Relaxed structures: AgPtCuAl

In AgPtCuAl, every Ag atom was replaced by Ni, Ru, Rh or Ir. Each began in the structure of AgPtCuAl, and the atoms and the lattice relaxed within its symmetry.

NiPtCuAl (Pmmm), relaxed in AM05 (VASP):
{"group": "Pmmm", "cell": {"a": 3.514, "b": 3.745, "c": 3.775}, "sites": [["Al", "1g", 0, 0.5, 0.5], ["Cu", "1a", 0, 0, 0], ["Ni", "1f", 0.5, 0.5, 0], ["Pt", "1d", 0.5, 0, 0.5]]}

NiPtCuAl (Pmmm), relaxed in OFR2 (VASP):
{"group": "Pmmm", "cell": {"a": 3.522, "b": 3.742, "c": 3.78}, "sites": [["Al", "1g", 0, 0.5, 0.5], ["Cu", "1a", 0, 0, 0], ["Ni", "1f", 0.5, 0.5, 0], ["Pt", "1d", 0.5, 0, 0.5]]}

NiPtCuAl (Pmmm), relaxed in HSE06 (our DFT code):
{"group": "Pmmm", "cell": {"a": 3.479, "b": 3.788, "c": 3.832}, "sites": [["Al", "1g", 0, 0.5, 0.5], ["Cu", "1a", 0, 0, 0], ["Ni", "1f", 0.5, 0.5, 0], ["Pt", "1d", 0.5, 0, 0.5]]}

RuPtCuAl (Pmmm), relaxed in AM05 (VASP):
{"group": "Pmmm", "cell": {"a": 3.122, "b": 4.091, "c": 4.109}, "sites": [["Al", "1g", 0, 0.5, 0.5], ["Cu", "1a", 0, 0, 0], ["Pt", "1f", 0.5, 0.5, 0], ["Ru", "1d", 0.5, 0, 0.5]]}

RuPtCuAl (Pmmm), relaxed in OFR2 (VASP):
{"group": "Pmmm", "cell": {"a": 3.133, "b": 4.095, "c": 4.116}, "sites": [["Al", "1g", 0, 0.5, 0.5], ["Cu", "1a", 0, 0, 0], ["Pt", "1f", 0.5, 0.5, 0], ["Ru", "1d", 0.5, 0, 0.5]]}

RuPtCuAl (Pmmm), relaxed in HSE06 (our DFT code):
{"group": "Pmmm", "cell": {"a": 3.11, "b": 4.122, "c": 4.139}, "sites": [["Al", "1g", 0, 0.5, 0.5], ["Cu", "1a", 0, 0, 0], ["Pt", "1f", 0.5, 0.5, 0], ["Ru", "1d", 0.5, 0, 0.5]]}

RhPtCuAl (Pmmm), relaxed in PBEsol (our DFT code):
{"group": "Pmmm", "cell": {"a": 3.025, "b": 4.145, "c": 4.206}, "sites": [["Al", "1g", 0, 0.5, 0.5], ["Cu", "1a", 0, 0, 0], ["Pt", "1f", 0.5, 0.5, 0], ["Rh", "1d", 0.5, 0, 0.5]]}

RhPtCuAl (Pmmm), relaxed in AM05 (VASP):
{"group": "Pmmm", "cell": {"a": 3.021, "b": 4.141, "c": 4.199}, "sites": [["Al", "1g", 0, 0.5, 0.5], ["Cu", "1a", 0, 0, 0], ["Pt", "1f", 0.5, 0.5, 0], ["Rh", "1d", 0.5, 0, 0.5]]}

RhPtCuAl (Pmmm), relaxed in OFR2 (VASP):
{"group": "Pmmm", "cell": {"a": 3.028, "b": 4.147, "c": 4.207}, "sites": [["Al", "1g", 0, 0.5, 0.5], ["Cu", "1a", 0, 0, 0], ["Pt", "1f", 0.5, 0.5, 0], ["Rh", "1d", 0.5, 0, 0.5]]}

RhPtCuAl (Pmmm), relaxed in HSE06 (our DFT code):
{"group": "Pmmm", "cell": {"a": 3.041, "b": 4.143, "c": 4.226}, "sites": [["Al", "1g", 0, 0.5, 0.5], ["Cu", "1a", 0, 0, 0], ["Pt", "1f", 0.5, 0.5, 0], ["Rh", "1d", 0.5, 0, 0.5]]}

IrPtCuAl (Pmmm), relaxed in PBEsol (our DFT code):
{"group": "Pmmm", "cell": {"a": 3.052, "b": 4.164, "c": 4.186}, "sites": [["Al", "1g", 0, 0.5, 0.5], ["Cu", "1a", 0, 0, 0], ["Ir", "1d", 0.5, 0, 0.5], ["Pt", "1f", 0.5, 0.5, 0]]}

IrPtCuAl (Pmmm), relaxed in AM05 (VASP):
{"group": "Pmmm", "cell": {"a": 3.044, "b": 4.16, "c": 4.183}, "sites": [["Al", "1g", 0, 0.5, 0.5], ["Cu", "1a", 0, 0, 0], ["Ir", "1d", 0.5, 0, 0.5], ["Pt", "1f", 0.5, 0.5, 0]]}

IrPtCuAl (Pmmm), relaxed in OFR2 (VASP):
{"group": "Pmmm", "cell": {"a": 3.047, "b": 4.169, "c": 4.195}, "sites": [["Al", "1g", 0, 0.5, 0.5], ["Cu", "1a", 0, 0, 0], ["Ir", "1d", 0.5, 0, 0.5], ["Pt", "1f", 0.5, 0.5, 0]]}

IrPtCuAl (Pmmm), relaxed in HSE06 (our DFT code):
{"group": "Pmmm", "cell": {"a": 3.067, "b": 4.163, "c": 4.196}, "sites": [["Al", "1g", 0, 0.5, 0.5], ["Cu", "1a", 0, 0, 0], ["Ir", "1d", 0.5, 0, 0.5], ["Pt", "1f", 0.5, 0.5, 0]]}

IrPtCuAl (Pmmm), relaxed in optB88-vdW (SIESTA):
{"group": "Pmmm", "cell": {"a": 3.087, "b": 4.229, "c": 4.265}, "sites": [["Al", "1g", 0, 0.5, 0.5], ["Cu", "1a", 0, 0, 0], ["Ir", "1d", 0.5, 0, 0.5], ["Pt", "1f", 0.5, 0.5, 0]]}

NiPtCuAl (Pmmm), held on the lattice of AgPtCuAl, spin-polarized, relaxed in r2SCAN (our DFT code):
{"group": "Pmmm", "cell": {"a": 3.583, "b": 3.877, "c": 4.145}, "sites": [["Al", "1g", 0, 0.5, 0.5], ["Cu", "1a", 0, 0, 0], ["Ni", "1f", 0.5, 0.5, 0], ["Pt", "1d", 0.5, 0, 0.5]]}

NiPtCuAl (Pmmm), held on the lattice of AgPtCuAl, spin-polarized, relaxed in PBEsol (our DFT code):
{"group": "Pmmm", "cell": {"a": 3.584, "b": 3.868, "c": 4.092}, "sites": [["Al", "1g", 0, 0.5, 0.5], ["Cu", "1a", 0, 0, 0], ["Ni", "1f", 0.5, 0.5, 0], ["Pt", "1d", 0.5, 0, 0.5]]}

NiPtCuAl (Pmmm), held on the lattice of AgPtCuAl, spin-polarized, relaxed in AM05 (VASP):
{"group": "Pmmm", "cell": {"a": 3.58, "b": 3.864, "c": 4.087}, "sites": [["Al", "1g", 0, 0.5, 0.5], ["Cu", "1a", 0, 0, 0], ["Ni", "1f", 0.5, 0.5, 0], ["Pt", "1d", 0.5, 0, 0.5]]}

NiPtCuAl (Pmmm), held on the lattice of AgPtCuAl, spin-polarized, relaxed in OFR2 (VASP):
{"group": "Pmmm", "cell": {"a": 3.587, "b": 3.86, "c": 4.104}, "sites": [["Al", "1g", 0, 0.5, 0.5], ["Cu", "1a", 0, 0, 0], ["Ni", "1f", 0.5, 0.5, 0], ["Pt", "1d", 0.5, 0, 0.5]]}

NiPtCuAl (Pmmm), held on the lattice of AgPtCuAl, spin-polarized, relaxed in HSE06 (our DFT code) (doubtful):
{"group": "Pmmm", "cell": {"a": 3.583, "b": 3.889, "c": 4.183}, "sites": [["Al", "1g", 0, 0.5, 0.5], ["Cu", "1a", 0, 0, 0], ["Ni", "1f", 0.5, 0.5, 0], ["Pt", "1d", 0.5, 0, 0.5]]}
